Relaxed structures: CdZnSeTe

The amount of Ga in CdZnSeTe was varied, by putting it in place of one Zn atom in cells of 32 and 16 atoms. In each cell the atoms and the lattice relaxed.

Ga substituting for Zn in CdZnSeTe (Pmn21), 12.5% Ga, relaxed in r2SCAN:
32
Lattice="-8.6939 0.0007 6.0397 8.6939 0.0007 6.0397 0 8.7631 6.0407" pbc="T T T"
Zn -2.188 0.922 3.083
Zn 2.188 0.922 3.083
Se -4.34 0.895 4.428
Se 0 0.908 4.388
Se 4.34 0.895 4.428
Te 0 5.637 4.638
Cd -4.336 3.087 5.928
Cd 0 3.111 5.902
Cd 4.336 3.087 5.928
Zn 0 7.85 6.099
Se -2.123 7.871 7.445
Se 2.123 7.871 7.445
Te -6.522 3.133 7.679
Te -2.162 3.136 7.69
Te 2.162 3.136 7.69
Te 6.522 3.133 7.679
Cd -6.485 5.657 8.946
Cd -2.183 5.673 8.939
Cd 2.183 5.673 8.939
Cd 6.485 5.657 8.946
Zn -2.207 0.925 9.143
Zn 2.207 0.925 9.143
Se 0 0.874 10.422
Te -4.335 5.626 10.731
Te 0 5.619 10.711
Te 4.335 5.626 10.731
Cd 0 3.056 11.942
Zn -4.445 7.853 12.165
Zn 4.445 7.853 12.165
Ga 0 7.877 12.27
Se -2.341 7.871 13.519
Se 2.341 7.871 13.519

Ga substituting for Zn in CdZnSeTe (Pmn21), 12.5% Ga, relaxed in PBEsol:
32
Lattice="-8.6161 0.0026 6.0075 8.6161 0.0026 6.0075 0 8.6754 6.0113" pbc="T T T"
Zn -2.171 0.919 3.071
Zn 2.171 0.919 3.071
Se -4.303 0.891 4.404
Se 0 0.903 4.364
Se 4.303 0.891 4.404
Te 0 5.576 4.617
Cd -4.3 3.057 5.897
Cd 0 3.078 5.875
Cd 4.3 3.057 5.897
Zn 0 7.766 6.078
Se -2.109 7.793 7.41
Se 2.109 7.793 7.41
Te -6.463 3.112 7.637
Te -2.144 3.109 7.643
Te 2.144 3.109 7.643
Te 6.463 3.112 7.637
Cd -6.431 5.604 8.907
Cd -2.169 5.616 8.887
Cd 2.169 5.616 8.887
Cd 6.431 5.604 8.907
Zn -2.18 0.925 9.101
Zn 2.18 0.925 9.101
Se 0 0.871 10.374
Te 0 5.545 10.636
Te -4.295 5.569 10.672
Te 4.295 5.569 10.672
Cd 0 3.027 11.888
Zn -4.397 7.775 12.106
Zn 4.397 7.775 12.106
Ga 0 7.78 12.193
Se -2.302 7.795 13.448
Se 2.302 7.795 13.448

Ga substituting for Zn in CdZnSeTe (Pmn21), 25% Ga, relaxed in r2SCAN:
16
Lattice="-4.4142 -0.0016 -6.0176 4.4142 -0.0016 -6.0176 0 -8.7534 -0.0023" pbc="T T T"
Ga 0 -0.882 -11.782
Zn -2.239 -7.83 -8.961
Zn 2.239 -7.83 -8.961
Se 0 -7.873 -7.705
Te 0 -3.131 -7.446
Cd 0 -5.677 -6.196
Zn 0 -0.908 -5.98
Se -2.055 -0.9 -4.599
Se 2.055 -0.9 -4.599
Te -2.172 -5.625 -4.402
Te 2.172 -5.625 -4.402
Cd -2.169 -3.106 -3.114
Cd 2.169 -3.106 -3.114
Se 0 -7.852 -1.61
Te 0 -3.131 -1.326
Cd 0 -5.673 -0.068

Ga substituting for Zn in CdZnSeTe (Pmn21), 25% Ga, relaxed in PBEsol:
16
Lattice="-4.3689 -0.003 -5.9881 4.3689 -0.003 -5.9881 0 -8.67 -0.0044" pbc="T T T"
Ga 0 -0.892 -11.743
Zn -2.206 -7.75 -8.91
Zn 2.206 -7.75 -8.91
Se 0 -7.792 -7.659
Te 0 -3.103 -7.404
Cd 0 -5.619 -6.16
Zn 0 -0.902 -5.947
Se -2.049 -0.891 -4.576
Se 2.049 -0.891 -4.576
Te -2.151 -5.567 -4.382
Te 2.151 -5.567 -4.382
Cd -2.157 -3.076 -3.101
Cd 2.157 -3.076 -3.101
Se 0 -7.777 -1.611
Te 0 -3.119 -1.338
Cd 0 -5.626 -0.068
